Crystal record: Mn4FeCoNi2 (Pmmm)

Mn4FeCoNi2 was derived from Mn2FeNi (Cmmm; itself made from Fe by substitution) by making a 1 + 1 superlattice of Fe and Co (100) planes ({100} on the underlying tetragonal axes).

How was it computed?
The geometry is from PBEsol (Quantum ESPRESSO, 45 Ry cutoff) under symmetry constraints. Single-point runs followed with r2SCAN (VASP). Values from the machine-learned potential PET-OMat-S follow a separate relaxation.

Computing times, on virtual CPUs of a shared AMD EPYC server
Method | k-points | One run
PBEsol (Quantum ESPRESSO) | 15×8×5 | 7.5 min on 16 CPUs
r2SCAN (VASP) | 15×8×5 | not given
PET-OMat-S | n/a | under 1 s on 1 CPU
PBEsol+DMFT (w2dynamics) | 16×8×6 | not given
One run is the wall time to compute the 8-atom cell from scratch, at fixed geometry with those k-points, plus any analysis of its bands, orbitals and charges, which differs between methods. DMFT's k-points and times are for primitive cells, which can have fewer atoms, and one run covers its bands and all the iterations of its loop.

The formation energy's elemental references include antiferromagnetic fcc Mn. The density of states is a broadened average over interpolated bands, and can be 20% or more from the value at the Fermi level itself. The spins were started parallel, and another order may lie lower.

Where are the atoms?
data_Mn4FeCoNi2
_symmetry_space_group_name_H-M 'Pmmm'
_symmetry_Int_Tables_number 47
_cell_length_a 2.428
_cell_length_b 4.857
_cell_length_c 6.998
_cell_angle_alpha 90
_cell_angle_beta 90
_cell_angle_gamma 90
loop_
_atom_site_label
_atom_site_fract_x
_atom_site_fract_y
_atom_site_fract_z
Mn1 0.5 0.2491 0.25
Co1 0 0 0
Fe1 0 0.5 0.5
Ni1 0 0 0.5
Ni2 0 0.5 0

What is known of its stability?
At 0 K, PET-OMat-S finds no imaginary vibration in a supercell of 64 atoms. In PBEsol it is unstable against its elements.

What does the calculation predict?
Property | Method and value
Formation energy (eV/atom) | PET-OMat-S gives 0.023
Spin moment per atom (μB) | r2SCAN gives 2.15
Volume per atom (Å³) | PET-OMat-S gives 10.63
Bulk modulus (GPa) | PET-OMat-S gives 146
Density of states within 0.4 eV of E_F (states/eV per atom) | r2SCAN gives 1.18

The force field MEAM disagrees on the volume per atom, giving 11.75 Å³. r2SCAN-L in the program VASP has no result, as it failed a test of convergence. Dynamical mean-field theory (PBEsol+DMFT in w2dynamics; U = 7.3 eV and J = 0.88 eV on Co d; U = 6.6 eV and J = 0.82 eV on Fe d; U = 6 eV and J = 0.76 eV on Mn d; U = 8.5 eV and J = 0.93 eV on Ni d) describes the paramagnet at 600 K. Such results depend on U and J. The paramagnet is a metal whose quasiparticles are damped, so its mass enhancement is rough. It has a mass enhancement of 2.5 and unscreened d moments of up to 1.4 μB.